Relaxed structures: SnZnO2

Hydrostatic pressure was applied to SnZnO2. The atoms and the lattice relaxed at each pressure.

SnZnO2 (P21/m), unstable to distortion according to a learned potential, relaxed in LDA (CP2K):
{"group": "P2_1/m", "cell": {"a": 4.741, "b": 3.38, "c": 7.283, "beta": 99.94}, "sites": [["O", "2e", 0.1519, 0.75, 0.1185], ["O", "2e", 0.2856, 0.25, 0.4096], ["Sn", "2e", 0.077, 0.75, 0.8025], ["Zn", "2e", 0.4814, 0.75, 0.3383]]}

SnZnO2 (P21/m), at 5 GPa, relaxed in r2SCAN+D3(BJ) (VASP):
{"group": "P2_1/m", "cell": {"a": 4.657, "b": 3.294, "c": 7.197, "beta": 98.31}, "sites": [["O", "2e", 0.1581, 0.75, 0.1154], ["O", "2e", 0.2707, 0.25, 0.4152], ["Sn", "2e", 0.0819, 0.75, 0.7999], ["Zn", "2e", 0.4853, 0.75, 0.3357]]}

SnZnO2 (P21/m), at 5 GPa, relaxed in rev-vdW-DF2 (VASP):
{"group": "P2_1/m", "cell": {"a": 4.689, "b": 3.35, "c": 7.218, "beta": 98.04}, "sites": [["O", "2e", 0.1553, 0.75, 0.1171], ["O", "2e", 0.2692, 0.25, 0.4178], ["Sn", "2e", 0.0875, 0.75, 0.7988], ["Zn", "2e", 0.4766, 0.75, 0.3365]]}

SnZnO2 (P21/m), at 5 GPa, relaxed in LDA (CP2K):
{"group": "P2_1/m", "cell": {"a": 4.611, "b": 3.275, "c": 7.135, "beta": 97.92}, "sites": [["O", "2e", 0.1621, 0.75, 0.115], ["O", "2e", 0.2751, 0.25, 0.4144], ["Sn", "2e", 0.0808, 0.75, 0.7988], ["Zn", "2e", 0.4893, 0.75, 0.3342]]}

SnZnO2 (P21/m), at 10 GPa, relaxed in r2SCAN+D3(BJ) (VASP):
{"group": "P2_1/m", "cell": {"a": 4.586, "b": 3.218, "c": 7.084, "beta": 96.95}, "sites": [["O", "2e", 0.1656, 0.75, 0.1125], ["O", "2e", 0.2642, 0.25, 0.4185], ["Sn", "2e", 0.0839, 0.75, 0.7972], ["Zn", "2e", 0.4881, 0.75, 0.3329]]}

SnZnO2 (P21/m), at 10 GPa, relaxed in rev-vdW-DF2 (VASP):
{"group": "P2_1/m", "cell": {"a": 4.614, "b": 3.267, "c": 7.079, "beta": 96.35}, "sites": [["O", "2e", 0.1626, 0.75, 0.1142], ["O", "2e", 0.2618, 0.25, 0.422], ["Sn", "2e", 0.0896, 0.75, 0.7952], ["Zn", "2e", 0.4792, 0.75, 0.3333]]}

SnZnO2 (P21/m), at 10 GPa, relaxed in LDA (CP2K):
{"group": "P2_1/m", "cell": {"a": 4.539, "b": 3.197, "c": 7.036, "beta": 96.63}, "sites": [["O", "2e", 0.1706, 0.75, 0.1116], ["O", "2e", 0.2692, 0.25, 0.4171], ["Sn", "2e", 0.0818, 0.75, 0.7968], ["Zn", "2e", 0.4936, 0.75, 0.3315]]}

SnZnO2 (P21/m), at 15 GPa, relaxed in r2SCAN+D3(BJ) (VASP):
{"group": "P2_1/m", "cell": {"a": 4.537, "b": 3.151, "c": 7.008, "beta": 95.97}, "sites": [["O", "2e", 0.1735, 0.75, 0.1095], ["O", "2e", 0.2601, 0.25, 0.4206], ["Sn", "2e", 0.084, 0.75, 0.7956], ["Zn", "2e", 0.4911, 0.75, 0.3309]]}

SnZnO2 (P21/m), at 15 GPa, relaxed in rev-vdW-DF2 (VASP):
{"group": "P2_1/m", "cell": {"a": 4.57, "b": 3.203, "c": 6.958, "beta": 94.95}, "sites": [["O", "2e", 0.1681, 0.75, 0.1118], ["O", "2e", 0.2557, 0.25, 0.426], ["Sn", "2e", 0.0909, 0.75, 0.7919], ["Zn", "2e", 0.4788, 0.75, 0.3307]]}

SnZnO2 (P21/m), at 15 GPa, relaxed in LDA (CP2K):
{"group": "P2_1/m", "cell": {"a": 4.487, "b": 3.128, "c": 6.968, "beta": 95.75}, "sites": [["O", "2e", 0.179, 0.75, 0.1081], ["O", "2e", 0.265, 0.25, 0.4185], ["Sn", "2e", 0.0819, 0.75, 0.7959], ["Zn", "2e", 0.4973, 0.75, 0.3293]]}
